Computed properties of BaSr3Mg2As2P2 (Cm)

BaSr3Mg2As2P2 was built from Ba2MgAs2 (Cmc21) by replacing 75% of the Ba by Sr in an ordered pattern, then replacing 50% of the As by P in an ordered pattern.

How was it computed?
Structure relaxed by r2SCAN in our DFT code. Also run on that structure: the hybrid HSE06 (VASP). Relaxed separately: PBEsol (our DFT code).

Computing times, on virtual CPUs of a shared AMD EPYC server
Method | k-points | One run
r2SCAN (our DFT code) | 6×3×6 | 2.2 min on 1 CPU
PBEsol (our DFT code) | 6×3×6 | 72 s on 1 CPU
mBEEF (VASP) | 6×3×6 | not given
r2SCAN+D3(BJ) (our DFT code) | 6×3×6 | 1.7 min on 1 CPU
ωB97X (VASP) | 3×2×3 | not given
HSE06 (VASP) | 3×2×3 | not given
One run is the wall time to compute the 10-atom cell from scratch, at fixed geometry with those k-points, plus any analysis of its bands, orbitals and charges, which differs between methods.

The formation energy's elemental references include orthorhombic P.

Where are the atoms?
The crystal is monoclinic (Cm). Its primitive cell in POSCAR format:
BaSr3Mg2As2P2
1.0
0 -4.3953 0
-7.9887 0 -0.0088
-0.1082 -2.1976 -8.2333
Mg P As Ba Sr
2 2 2 1 3
Direct
0.4022 0.6458 0.1956
0.5961 0.1414 0.8078
0.1732 0.2152 0.6537
0.8278 0.7184 0.3445
0.4382 0.2926 0.1237
0.5581 0.8088 0.8837
0.0464 0.4982 0.9072
0.9564 0.995 0.0873
0.207 0.8472 0.586
0.7947 0.3402 0.4106

What is known of its stability?
At 0 K, r2SCAN finds no imaginary vibration at the zone centre. Its r2SCAN energy of mixing from BaSr3Mg2As4 and BaSr3Mg2P4 in the Cm structure is −4 meV/atom.

What does the calculation predict?
Method | Band gap (eV) | Formation energy (eV/atom) | Volume per atom (Å³) | Mean static permittivity
r2SCAN | 1.41 | −1.241 | 28.91 | 14.5
HSE06 | 1.74 | n/a | n/a | n/a
PBEsol | 0.98 | −1.054 | 28.00 | n/a

In r2SCAN the gap is indirect; the valence edge is mainly As p. ωB97X typically makes a semiconductor's gap 4.2 eV too wide. The hybrid ωB97X in the program VASP disagrees on the band gap, giving 5.98 eV.